Crystal record: RbKGeF6 (P312)

RbKGeF6 was built from RbLiTiF6 (P312) by replacing Ti by Ge, then replacing Li by K.

Structure relaxed by PBEsol in the program VASP. Relaxed separately: the hybrid HSE06 (VASP) and the machine-learned potential PET-MAD-S 1.6.

Computing times, on virtual CPUs of a shared Intel Xeon server
Method | k-points | One run
PBEsol (VASP) | 5×5×4 | 2.8 min on 1 CPU
r2SCAN (VASP) | 5×5×4 | 4.8 min on 2 CPUs
PBE0 (VASP) | 3×3×3 | 6.3 min on 16 CPUs
HSE06 (VASP) | 3×3×3 | 3.8 min on 16 CPUs
PET-MAD-S 1.6 | n/a | under 1 s on 1 CPU
One run is the wall time to compute the 9-atom cell from scratch, at fixed geometry with those k-points, plus any analysis of its bands, orbitals and charges, which differs between methods. Semilocal runs correct the energies, forces and stresses of PBE0 (VASP) and HSE06 (VASP) for a coarse k-mesh, and a single run's time leaves them out.

The cell's proportions changed by 33% as it relaxed. A machine-learned potential finds that this structure, once disturbed, distorts and gains at least 22 meV per atom. The HSE06 k-mesh is coarse, which can put its gap about 0.05 eV off.

data_RbKGeF6
_symmetry_space_group_name_H-M 'P312'
_symmetry_Int_Tables_number 149
_cell_length_a 6.11
_cell_length_b 6.11
_cell_length_c 5.317
_cell_angle_alpha 90
_cell_angle_beta 90
_cell_angle_gamma 120
loop_
_atom_site_label
_atom_site_fract_x
_atom_site_fract_y
_atom_site_fract_z
K1 0.3333 0.6667 0.5
F1 0.4209 0.0897 0.3039
Ge1 0.6667 0.3333 0.5
Rb1 0 0 0

K has 6 F at 2.58 Å; Rb has 6 F at 2.85 Å; Ge has 6 F at 1.82 Å.

Band gap (eV): PBEsol gives 5.92, HSE06 gives 8.17
Formation energy (eV/atom): PBEsol gives −2.756, HSE06 gives −2.852, PET-MAD-S 1.6 gives −2.968
Volume per atom (Å³): PBEsol gives 19.10, HSE06 gives 19.72, PET-MAD-S 1.6 gives 19.18
Bulk modulus (GPa): PBEsol gives 20, PET-MAD-S 1.6 gives 20
Harmonic-mean electron mass (m_e): PBEsol gives 0.654, HSE06 gives 0.603
Mean electronic permittivity: PBEsol gives 1.86

In PBEsol the gap is nearly direct; the valence edge is mainly F p.

At 0 K, PBEsol finds it unstable, with imaginary vibration at the zone centre (down to 37i cm⁻¹).